Relaxed structures: HfZr2Nb2O10

Biaxial strain was applied to HfZr2Nb2O10 in the (0001) plane. Positive strain is tensile. Indices refer to the conventional cell of the ordered crystal (R-3m). The atoms and the rest of the lattice relaxed, so that the only stress is the imposed one.

HfZr2Nb2O10 (R-3m), -2% biaxial strain in the (0001) plane, relaxed in PBE (VASP):
{"group": "R-3m", "cell": {"a": 3.505, "c": 45.178}, "sites": [["Hf", "3b", 0, 0, 0.5], ["Nb", "6c", 0, 0, 0.1007], ["O", "6c", 0, 0, 0.052], ["O", "6c", 0, 0, 0.1495], ["O", "6c", 0, 0, 0.2489], ["O", "6c", 0, 0, 0.3499], ["O", "6c", 0, 0, 0.4506], ["Zr", "6c", 0, 0, 0.2992]]}

HfZr2Nb2O10 (R-3m), -1% biaxial strain in the (0001) plane, relaxed in PBE (VASP):
{"group": "R-3m", "cell": {"a": 3.541, "c": 44.571}, "sites": [["Hf", "3b", 0, 0, 0.5], ["Nb", "6c", 0, 0, 0.1007], ["O", "6c", 0, 0, 0.0518], ["O", "6c", 0, 0, 0.1497], ["O", "6c", 0, 0, 0.2486], ["O", "6c", 0, 0, 0.3501], ["O", "6c", 0, 0, 0.4503], ["Zr", "6c", 0, 0, 0.2992]]}

HfZr2Nb2O10 (R-3m), +1% biaxial strain in the (0001) plane, relaxed in PBE (VASP):
{"group": "R-3m", "cell": {"a": 3.612, "c": 43.352}, "sites": [["Hf", "3b", 0, 0, 0.5], ["Nb", "6c", 0, 0, 0.1006], ["O", "6c", 0, 0, 0.0512], ["O", "6c", 0, 0, 0.1502], ["O", "6c", 0, 0, 0.2477], ["O", "6c", 0, 0, 0.3504], ["O", "6c", 0, 0, 0.4496], ["Zr", "6c", 0, 0, 0.2992]]}

HfZr2Nb2O10 (R-3m), +2% biaxial strain in the (0001) plane, relaxed in PBE (VASP):
{"group": "R-3m", "cell": {"a": 3.648, "c": 42.767}, "sites": [["Hf", "3b", 0, 0, 0.5], ["Nb", "6c", 0, 0, 0.1007], ["O", "6c", 0, 0, 0.0509], ["O", "6c", 0, 0, 0.1505], ["O", "6c", 0, 0, 0.2473], ["O", "6c", 0, 0, 0.3506], ["O", "6c", 0, 0, 0.4493], ["Zr", "6c", 0, 0, 0.2992]]}

HfZr2Nb2O10 (R-3m), +2% biaxial strain in the (0001) plane, other dimensions held, relaxed in PBE (VASP):
{"group": "R-3m", "cell": {"a": 3.648, "c": 43.959}, "sites": [["Hf", "3b", 0, 0, 0.5], ["Nb", "6c", 0, 0, 0.1007], ["O", "6c", 0, 0, 0.0513], ["O", "6c", 0, 0, 0.1502], ["O", "6c", 0, 0, 0.2478], ["O", "6c", 0, 0, 0.3504], ["O", "6c", 0, 0, 0.4498], ["Zr", "6c", 0, 0, 0.2992]]}
